Relaxed structures: SrO6Br2

In SrO6Br2, one O atom in 24 (site 6 of 6) was replaced by N or S. All runs used one cell of 36 atoms, in which the atoms and the lattice relaxed.

SrO6Br2 (Cc), relaxed in r2SCAN (VASP):
{"group": "Cc", "cell": {"a": 7.6, "b": 11.737, "c": 7.436, "beta": 120.22}, "sites": [["Br", "4a", 0.0315, 0.438, 0.9704], ["Br", "4a", 0.0921, 0.1861, 0.5453], ["O", "4a", 0.0248, 0.082, 0.3687], ["O", "4a", 0.1489, 0.1133, 0.7592], ["O", "4a", 0.1648, 0.4652, 0.4275], ["O", "4a", 0.2002, 0.3339, 0.103], ["O", "4a", 0.3197, 0.2236, 0.5859], ["O", "4a", 0.3895, 0.1237, 0.2389], ["Sr", "4a", 0.0002, 0.1243, 0]]}

SrO6Br2 (Cc), relaxed in PBEsol (VASP):
{"group": "Cc", "cell": {"a": 7.553, "b": 11.762, "c": 7.389, "beta": 120.11}, "sites": [["Br", "4a", 0.031, 0.437, 0.9703], ["Br", "4a", 0.0922, 0.1852, 0.5463], ["O", "4a", 0.0242, 0.0808, 0.3679], ["O", "4a", 0.1502, 0.1124, 0.7627], ["O", "4a", 0.1637, 0.4648, 0.4261], ["O", "4a", 0.2025, 0.3326, 0.1028], ["O", "4a", 0.3223, 0.2232, 0.587], ["O", "4a", 0.3872, 0.1242, 0.2358], ["Sr", "4a", 0.4985, 0.3758, 0.5]]}

N substituting for O (site 6 of 6) in SrO6Br2 (Cc), 1 in 24, spin-polarized, relaxed in r2SCAN (VASP):
36
Lattice="7.5603 0.0598 0.0344 -0.1371 -5.9187 -6.4975 -0.0406 5.8323 -6.4165" pbc="T T T"
O -0.103 -1.315 -11.435
O 3.291 -0.46 -10.301
O 6.08 0.893 -10.346
Sr 5.528 -1.595 -9.779
Br 2.196 0.674 -9.725
Br 6.11 2.182 -9.283
O 0.182 2.489 -9.315
O 3.799 -3.266 -9.024
O 3.085 1.807 -8.814
O 0.055 -1.4 -8.256
O 1.889 -4.577 -7.884
O 5.89 1.527 -7.781
O 4.45 -0.945 -7.429
O 0.578 4.766 -7.435
O 5.09 -5.487 -6.889
O 1.4 0.36 -6.826
Br 0.207 -0.787 -6.711
Br 4.007 5.111 -6.646
Sr 7.372 -4.536 -6.349
Br 4.187 -2.13 -6.272
Sr 3.722 1.387 -6.319
Br 0.431 3.618 -6.226
O 5.716 -2.663 -5.926
O 0.963 -2.052 -5.895
O 1.998 3.2 -5.894
O 4.777 3.865 -5.816
O 3.826 -1.161 -4.958
N 1.964 -4.287 -4.809
O 5.767 1.625 -4.729
O 2.53 0.965 -3.92
O 7.164 -0.362 -3.745
Sr 1.88 -1.524 -3.342
Br 6.024 0.76 -3.32
Br 2.365 2.175 -2.776
O 6.838 1.92 -2.412
O 3.903 -1.359 -1.763

N substituting for O (site 6 of 6) in SrO6Br2 (Cc), 1 in 24, spin-polarized, relaxed in PBEsol (VASP):
36
Lattice="7.4927 0.0675 0.0401 -0.1469 -5.9165 -6.4589 -0.0393 5.8398 -6.3872" pbc="T T T"
O -0.124 -1.278 -11.377
O 3.25 -0.437 -10.311
O 5.975 0.883 -10.275
Sr 5.447 -1.6 -9.745
Br 2.179 0.702 -9.662
O 0.19 2.475 -9.301
Br 6.034 2.173 -9.206
O 3.753 -3.251 -8.918
O 3.116 1.815 -8.749
O 0.061 -1.382 -8.266
O 1.876 -4.619 -7.762
O 5.868 1.534 -7.682
O 4.412 -0.913 -7.414
O 0.542 4.761 -7.436
O 1.38 0.388 -6.8
Br 0.2 -0.788 -6.703
Br 3.963 5.108 -6.631
Sr 7.283 -4.548 -6.27
Br 4.137 -2.102 -6.251
Sr 3.678 1.388 -6.263
Br 0.413 3.628 -6.202
O 5.669 -2.651 -5.899
O 0.98 -2.057 -5.895
O 1.994 3.218 -5.873
O 4.748 3.855 -5.803
O 3.782 -1.118 -4.936
N 1.895 -4.234 -4.739
O 5.695 1.685 -4.67
O 2.493 0.96 -3.871
O 7.085 -0.36 -3.753
Sr 1.85 -1.534 -3.346
Br 5.973 0.783 -3.275
Br 2.326 2.154 -2.698
O 6.825 1.929 -2.365
O 3.869 -1.36 -1.792
O 5.18 0.437 -0.4

S substituting for O (site 6 of 6) in SrO6Br2 (Cc), 1 in 24, relaxed in r2SCAN (VASP):
36
Lattice="7.5988 -0.0056 0.067 -0.1115 -5.8182 -6.4217 -0.1197 5.9804 -6.5746" pbc="T T T"
O -0.151 -1.027 -11.501
O 5.775 0.975 -10.421
Sr 5.519 -1.493 -9.767
O 3.078 -0.653 -9.776
O -0.049 2.696 -9.835
Br 2.177 0.747 -9.703
Br 5.949 2.335 -9.454
O 3.814 -3.208 -8.836
O 3.025 1.875 -8.77
O 0.039 -1.21 -8.326
O 5.944 1.779 -7.892
O 0.476 4.797 -7.596
O 4.717 -0.771 -7.32
O 1.426 0.496 -6.894
Br 0.224 -0.644 -6.772
Br 3.988 5.168 -6.849
Sr 3.747 1.519 -6.337
Br 0.395 3.736 -6.306
Sr 7.337 -4.499 -6.224
Br 4.284 -1.956 -6.216
O 0.988 -1.928 -5.989
O 1.976 3.385 -5.964
O 4.747 3.968 -5.939
O 5.744 -2.591 -5.755
S 2.5 -4.293 -5.042
O 3.842 -0.988 -4.925
O 5.758 1.78 -4.689
O 2.507 1.11 -4.005
O 7.2 -0.222 -3.766
Sr 1.805 -1.419 -3.355
Br 6.015 0.842 -3.317
Br 2.344 2.226 -2.769
O 6.781 1.982 -2.349
O 3.892 -1.503 -1.775
O 1.909 1.248 -1.497
O 5.322 0.284 -0.547

S substituting for O (site 6 of 6) in SrO6Br2 (Cc), 1 in 24, relaxed in PBEsol (VASP):
36
Lattice="7.5439 -0.0267 0.0868 -0.1118 -5.7807 -6.3652 -0.1529 5.9609 -6.5333" pbc="T T T"
O -0.186 -0.965 -11.429
O 5.617 0.937 -10.328
O -0.067 2.632 -9.91
Sr 5.45 -1.505 -9.675
O 3.02 -0.698 -9.713
Br 2.177 0.747 -9.617
Br 5.873 2.307 -9.377
O 3.79 -3.208 -8.677
O 3.079 1.843 -8.686
O 0.035 -1.173 -8.308
O 5.952 1.787 -7.799
O 0.347 4.71 -7.615
O 4.685 -0.753 -7.253
O 1.391 0.54 -6.84
Br 3.914 5.143 -6.808
Br 0.21 -0.637 -6.735
Sr 3.703 1.515 -6.252
Br 0.34 3.708 -6.268
Sr 7.267 -4.487 -6.073
Br 4.234 -1.937 -6.138
O 1.008 -1.928 -5.97
O 1.95 3.402 -5.967
O 4.687 3.929 -5.907
O 5.699 -2.568 -5.652
S 2.522 -4.266 -5.013
O 3.78 -0.938 -4.861
O 5.685 1.805 -4.608
O 2.432 1.142 -3.958
O 7.112 -0.247 -3.735
Sr 1.753 -1.4 -3.339
Br 5.956 0.843 -3.238
Br 2.302 2.209 -2.664
O 6.764 1.974 -2.28
O 3.845 -1.485 -1.795
O 1.88 1.176 -1.417
O 5.289 0.287 -0.545
